Relaxed structures: BaWO4

One point defect at a time was put into BaWO4: Ba vacancy; O interstitial; Cu interstitial. The perfect cell has 24 atoms. Its lattice was held, and the atoms relaxed.

A neutral Ba vacancy in BaWO4 (I41/a), 24-atom cell, spin-polarized, relaxed in PBE (Quantum ESPRESSO):
23
Lattice="-4.0306 -6.4489 0.0265 -4.0306 6.4489 0.0265 -0.053 0 -8.0612" pbc="T T T"
O -3.095 -0.959 -7.892
O -3.73 2.62 -7.511
W -5.085 1.57 -7.02
O -6.439 2.62 -6.53
O -7.075 -0.959 -6.149
O -4.564 0.586 -5.581
Ba -2.886 -1.527 -5.24
O -5.395 -2.894 -4.811
W -2.895 4.58 -4.655
O -4.517 3.77 -4.537
O -1.311 0.9 -4.186
O -3.367 -3.465 -3.283
O -6.682 -0.66 -3.33
W -5.058 -4.17 -2.99
Ba -5.058 1.532 -2.99
O -2.718 2.984 -2.723
O -3.434 -0.66 -2.649
O -0.744 0.9 -1.846
W -3.191 -1.869 -1.352
O -5.599 3.77 -1.443
O -4.721 -2.894 -1.168
Ba -3.2 4.922 -0.766
O -5.552 0.586 -0.399

A neutral O interstitial in BaWO4 (I41/a), 24-atom cell, relaxed in PBE (Quantum ESPRESSO):
25
Lattice="-4.0306 -6.4489 0.0265 -4.0306 6.4489 0.0265 -0.053 0 -8.0612" pbc="T T T"
O -2.512 -0.686 -7.541
O -3.659 2.6 -7.508
W -5.056 1.563 -7.035
Ba -1.05 1.597 -7.008
O -6.508 2.537 -6.61
O -7.553 -0.64 -6.444
O -4.589 0.587 -5.595
O -5.678 -2.618 -5.439
Ba -3.055 -1.689 -5.113
W -3.094 4.812 -5.033
O -4.516 3.783 -4.6
O -1.518 0.557 -4.432
O -3.635 -3.901 -3.556
O -6.736 -0.593 -3.594
Ba -5.12 1.611 -3.034
W -1.029 1.592 -3.032
O -3.991 -0.982 -2.624
O -2.373 2.716 -2.607
O -3.052 0.071 -2.052
O -0.468 0.707 -1.554
O -1.69 -2.597 -1.463
Ba -7.047 -1.6 -0.978
W -3.046 -1.567 -0.935
O -4.439 -2.544 -0.359
O -5.409 0.523 -0.389

A neutral Cu interstitial in BaWO4 (I41/a), 24-atom cell, spin-polarized, relaxed in PBE (Quantum ESPRESSO):
25
Lattice="-4.0306 -6.4489 0.0265 -4.0306 6.4489 0.0265 -0.053 0 -8.0612" pbc="T T T"
O -2.264 -0.603 -7.698
O -3.581 2.638 -7.467
Ba -5.026 -4.69 -6.975
W -5.011 1.621 -7.042
O -6.425 2.661 -6.675
O -7.49 -0.441 -6.262
O -4.595 0.614 -5.603
O -5.637 -2.53 -5.393
Ba -2.924 -1.579 -5.182
W -7.047 -1.53 -4.902
O -4.444 3.89 -4.584
O -1.615 0.74 -4.358
O -3.342 -4.114 -3.875
O -6.59 -0.629 -3.387
W -4.868 -4.684 -3.052
Ba -4.915 1.659 -2.989
Cu -5.084 -2.108 -2.78
O -3.667 -0.809 -2.494
O -2.305 2.832 -2.514
O -4.369 -5.535 -1.546
O -5.652 3.838 -1.497
W -3.016 -1.6 -0.938
Ba -3.251 4.996 -0.738
O -5.367 0.606 -0.407
O -4.461 -2.299 -0.073
